Relaxed structures: Pt3Zn3Sn2

A uniaxial stress strained Pt3Zn3Sn2 along [100]. Positive strain is tensile. Indices refer to the conventional cell of the ordered crystal (Pmm2). The atoms and the rest of the lattice relaxed, so that the only stress is the imposed one.

Pt3Zn3Sn2 (Pmm2), relaxed in PBEsol (VASP) (doubtful):
{"group": "Pmm2", "cell": {"a": 4.067, "b": 5.715, "c": 5.822}, "sites": [["Pt", "1c", 0.5, 0, 0.7155], ["Pt", "2h", 0.5, 0.245, 0.1645], ["Sn", "1a", 0, 0, 0.3843], ["Sn", "1d", 0.5, 0.5, 0.6049], ["Zn", "1b", 0, 0.5, 0.2343], ["Zn", "2g", 0, 0.243, 0.8659]]}

Pt3Zn3Sn2 (Pmm2), -0.8% uniaxial strain along [100], relaxed in PBEsol (VASP):
{"group": "Pmm2", "cell": {"a": 4.033, "b": 5.727, "c": 5.868}, "sites": [["Pt", "1c", 0.5, 0, 0.7164], ["Pt", "2h", 0.5, 0.2443, 0.1634], ["Sn", "1a", 0, 0, 0.3861], ["Sn", "1d", 0.5, 0.5, 0.6024], ["Zn", "1b", 0, 0.5, 0.2342], ["Zn", "2g", 0, 0.2434, 0.8671]]}

Pt3Zn3Sn2 (Pmm2), -1.6% uniaxial strain along [100], relaxed in PBEsol (VASP):
{"group": "Pmm2", "cell": {"a": 4.001, "b": 5.741, "c": 5.91}, "sites": [["Pt", "1c", 0.5, 0, 0.7171], ["Pt", "2h", 0.5, 0.2436, 0.1623], ["Sn", "1a", 0, 0, 0.3876], ["Sn", "1d", 0.5, 0.5, 0.6003], ["Zn", "1b", 0, 0.5, 0.2344], ["Zn", "2g", 0, 0.2439, 0.868]]}

Pt3Zn3Sn2 (Pmm2), -2.4% uniaxial strain along [100], relaxed in PBEsol (VASP) (doubtful):
{"group": "Pmm2", "cell": {"a": 3.968, "b": 5.752, "c": 5.951}, "sites": [["Pt", "1c", 0.5, 0, 0.7178], ["Pt", "2h", 0.5, 0.2428, 0.1613], ["Sn", "1a", 0, 0, 0.3892], ["Sn", "1d", 0.5, 0.5, 0.5986], ["Zn", "1b", 0, 0.5, 0.2348], ["Zn", "2g", 0, 0.2448, 0.8686]]}

Pt3Zn3Sn2 (Pmm2), -2.4% uniaxial strain along [100], other dimensions held, relaxed in PBEsol (VASP):
{"group": "Pmm2", "cell": {"a": 3.968, "b": 5.715, "c": 5.824}, "sites": [["Pt", "1c", 0.5, 0, 0.7156], ["Pt", "2h", 0.5, 0.2443, 0.1614], ["Sn", "1a", 0, 0, 0.3862], ["Sn", "1d", 0.5, 0.5, 0.6031], ["Zn", "1b", 0, 0.5, 0.2409], ["Zn", "2g", 0, 0.2468, 0.8657]]}
